Computed properties of Al5Sb3O3 (Pmm2)

This crystal was built from Al5N3O3 (Pmm2) by replacing N by Sb.

Structure relaxed by r2SCAN in our DFT code. Relaxed separately: PBEsol (our DFT code), LDA (VASP) and SOGGA (VASP).

Computing times, on virtual CPUs of a shared AMD EPYC server
Method | k-points | One run
r2SCAN (our DFT code) | 9×3×6 | 93 s on 1 CPU
r2SCAN (VASP) | 9×3×6 | not given
PBEsol (our DFT code) | 9×3×6 | 49 s on 1 CPU
LDA (VASP) | 9×3×6 | not given
SOGGA (VASP) | 9×3×6 | not given
SCAN (VASP) | 9×3×6 | not given
HSE06 (our DFT code) | 9×3×6 | 73 s on 6 CPUs
One run is the wall time to compute the 11-atom cell from scratch, at fixed geometry with those k-points, plus any analysis of its bands, orbitals and charges, which differs between methods.

An atom moved by 1.3 Å as the cell relaxed, so its bonds may not be those that it was built with. SOGGA is a GGA for solids, which keeps the gradient expansion to second order. The density of states is a broadened average over interpolated bands, and can be 20% or more from the value at the Fermi level itself.

The crystal is orthorhombic (Pmm2). Its primitive cell in extended XYZ format, in Å:
11
Lattice="3.782 0 0 0 11.4256 0 0 0 5.7626" pbc="T T T"
Sb 1.891 0 1.268
Sb 0 2.435 4.175
Sb 0 8.991 4.175
O 0 5.713 0.412
O 1.891 3.615 1.154
O 1.891 7.811 1.154
Al 0 0 5.247
Al 0 4.047 0.562
Al 0 7.379 0.562
Al 1.891 2.376 2.422
Al 1.891 9.05 2.422

At 0 K, r2SCAN finds it unstable, with imaginary vibration at the zone centre (down to 111i cm⁻¹), though PBEsol finds no imaginary vibration at the zone centre.

Property | r2SCAN | PBEsol | LDA | SOGGA
Formation energy (eV/atom) | −1.213 | −1.076 | −1.224 | −1.004
Volume per atom (Å³) | 22.64 | 22.46 | 22.11 | 22.35
Bulk modulus (GPa) | n/a | 60 | n/a | n/a
Density of states within 0.4 eV of E_F (states/eV per atom) | 0.08 | 0.13 | 0.14 | 0.15
Shear modulus (GPa) | n/a | 21 | n/a | n/a
Debye temperature from elasticity (K) | n/a | 283 | n/a | n/a
Highest phonon at Γ (cm⁻¹) | 1082 | 1043 | n/a | 1049

It has no band gap in r2SCAN. It has none in HSE06 either. The machine-learned potential SevenNet-0 has no result, as it relaxes the crystal to another structure.